Sn5SeTe4 (R-3m)

The starting structure is that of SnTe (Fm-3m), with 1/5 of the Te replaced by Se in one ordered arrangement.

Method
We optimised the atoms and lattice with plane-wave PBEsol in VASP, keeping the symmetry. For comparison we relaxed it with the machine-learned potential PET-OMat-S.

Computing times, on virtual CPUs of a shared server
Method | k-points | One run
PBEsol (VASP) | 7×7×7 | 5.6 min on 2 CPUs
r2SCAN (VASP) | 7×7×7 | 21 min on 1 CPU
PET-OMat-S | n/a | under 1 s on 1 CPU
One run is the wall time to compute the 10-atom cell from scratch, at fixed geometry with those k-points, plus any analysis of its bands, orbitals and charges, which differs between methods.

Structure
data_Sn5SeTe4
_symmetry_space_group_name_H-M 'R-3m'
_symmetry_Int_Tables_number 166
_cell_length_a 4.402
_cell_length_b 4.402
_cell_length_c 53.77
_cell_angle_alpha 90
_cell_angle_beta 90
_cell_angle_gamma 120
loop_
_atom_site_label
_atom_site_fract_x
_atom_site_fract_y
_atom_site_fract_z
Se1 0 0 0
Sn1 0 0 0.3037
Sn2 0 0 0.0982
Sn3 0 0 0.5
Te1 0 0 0.3973
Te2 0 0 0.2008

Stability
At 0 K, PET-OMat-S finds it unstable, with imaginary vibration at the zone centre (down to 34i cm⁻¹).

Properties
Formation energy (eV/atom): PBEsol gives −0.320, PET-OMat-S gives −0.323
Volume per atom (Å³): PBEsol gives 30.07, PET-OMat-S gives 31.77
Bulk modulus (GPa): PET-OMat-S gives 41